Relaxed structures: RuGe

A uniaxial stress strained RuGe along [001]. Positive strain is tensile. The atoms and the rest of the lattice relaxed, so that the only stress is the imposed one.

RuGe (C2/m), -2% uniaxial strain along [001], relaxed in PBEsol:
{"group": "C2/m", "cell": {"a": 11.707, "b": 3.882, "c": 5.436, "beta": 103.32}, "sites": [["Ge", "4i", 0.0718, 0.5, 0.2862], ["Ge", "4i", 0.1842, 0, 0.8467], ["Ru", "2a", 0, 0, 0], ["Ru", "2c", 0, 0, 0.5], ["Ru", "4i", 0.2176, 0, 0.3353]]}

RuGe (C2/m), -1% uniaxial strain along [001], relaxed in PBEsol:
{"group": "C2/m", "cell": {"a": 11.676, "b": 3.859, "c": 5.492, "beta": 103.61}, "sites": [["Ge", "4i", 0.0731, 0.5, 0.2862], ["Ge", "4i", 0.1838, 0, 0.8484], ["Ru", "2a", 0, 0, 0], ["Ru", "2c", 0, 0, 0.5], ["Ru", "4i", 0.2185, 0, 0.3319]]}

RuGe (C2/m), +1% uniaxial strain along [001], relaxed in PBEsol:
{"group": "C2/m", "cell": {"a": 11.59, "b": 3.821, "c": 5.603, "beta": 104.35}, "sites": [["Ge", "4i", 0.0761, 0.5, 0.2866], ["Ge", "4i", 0.1831, 0, 0.8527], ["Ru", "2a", 0, 0, 0], ["Ru", "2c", 0, 0, 0.5], ["Ru", "4i", 0.2216, 0, 0.3251]]}

RuGe (C2/m), +2% uniaxial strain along [001], relaxed in PBEsol:
{"group": "C2/m", "cell": {"a": 11.537, "b": 3.805, "c": 5.658, "beta": 104.84}, "sites": [["Ge", "4i", 0.0778, 0.5, 0.287], ["Ge", "4i", 0.1827, 0, 0.8553], ["Ru", "2a", 0, 0, 0], ["Ru", "2c", 0, 0, 0.5], ["Ru", "4i", 0.2241, 0, 0.3225]]}

RuGe (C2/m), +2% uniaxial strain along [001], other dimensions held, relaxed in PBEsol:
{"group": "C2/m", "cell": {"a": 11.651, "b": 3.839, "c": 5.658, "beta": 104.22}, "sites": [["Ge", "4i", 0.0768, 0.5, 0.2867], ["Ge", "4i", 0.1826, 0, 0.8527], ["Ru", "2a", 0, 0, 0], ["Ru", "2c", 0, 0, 0.5], ["Ru", "4i", 0.2216, 0, 0.3239]]}
